Hexagonal Mn2Cu3Ga from first principles

The starting structure is Materials Project mp-1222029.

VASP relaxed the atoms and the lattice in PBE, with PBE PAW potentials (Mn_pv, Cu, Ga_d), a 520 eV cutoff, Gaussian smearing of 0.1 eV and 6×6×4 k-points along the computed cell's own vectors. The spins are collinear and spin–orbit coupling is left out, so no moment has an orbital part. An atom's moment is the part within a sphere round it, so the atoms' moments needn't add up to the cell's. In a test, such moments on V to Ni lay typically 0.2 to 0.4 μB from measured ordered moments. In a test, a search of spin orders like the one below ended with antiparallel spins for three in four known antiferromagnets, and with parallel ones for seven in eight ferromagnets.

Computing times, on virtual CPUs of a shared server
Method | k-points | Work | Runs | Total CPU time
PBE (VASP) | 6×6×4 | 1 cell of 12 atoms, relaxed | 8 | 2.4 h
A total includes any relaxation, mostly from another method's geometry, and further runs for band edges, spin states, other properties or references, whose cells and meshes can differ.

The PBE formation energy is against the pure elements, each relaxed by the same method, and has no fitted corrections. In a test on known compounds, such values lay typically 0.05 eV per atom from measured enthalpies, and over 0.18 in one case of ten. It doesn't show whether the crystal is stable against other compounds.

The crystal is hexagonal (P63/mmc). Its 12-atom cell in JSON:
{"lattice_angstrom": [[4.8746, 0.0, 0.0], [-2.4373, 4.2215, 0.0], [0.0, 0.0, 7.8204]], "species": ["Mn", "Mn", "Mn", "Mn", "Cu", "Cu", "Cu", "Cu", "Cu", "Cu", "Ga", "Ga"], "fractional": [[0.6667, 0.3333, 0.9334], [0.3333, 0.6667, 0.0666], [0.3333, 0.6667, 0.4334], [0.6667, 0.3333, 0.5666], [0.1715, 0.343, 0.75], [0.657, 0.8285, 0.75], [0.1715, 0.8285, 0.75], [0.8285, 0.657, 0.25], [0.343, 0.1715, 0.25], [0.8285, 0.1715, 0.25], [0.0, 0.0, 0.0], [0.0, 0.0, 0.5]]}

Spin moments in μB, in the same order of atoms:
PBE: 3.69 −3.69 3.69 −3.69 0.00 0.00 0.00 0.00 0.00 0.00 0.00 0.00

Property | Method and value
Net spin moment of the 12-atom cell | PBE gives 0.00 μB
Formation energy | PBE gives 0.004 eV/atom
Volume | PBE gives 13.41 Å³ per atom

In PBE the state given has antiparallel spins that cancel, and no gap or one of under 0.1 eV. Its spins started with sizes of 4 μB on Mn. The crystal was first relaxed from a start with parallel spins, and two other patterns of signs were then tried at that geometry. The lower lay 213 meV per atom of Mn below the first state, so it was relaxed in its turn and is the one given. The first had parallel spins, with a net moment of 15.43 μB for this cell. An order that wasn't tried may lie lower. The relaxation kept the symmetry of the atoms and their starting spins. Any distortions of under 0.02 Å were then averaged out.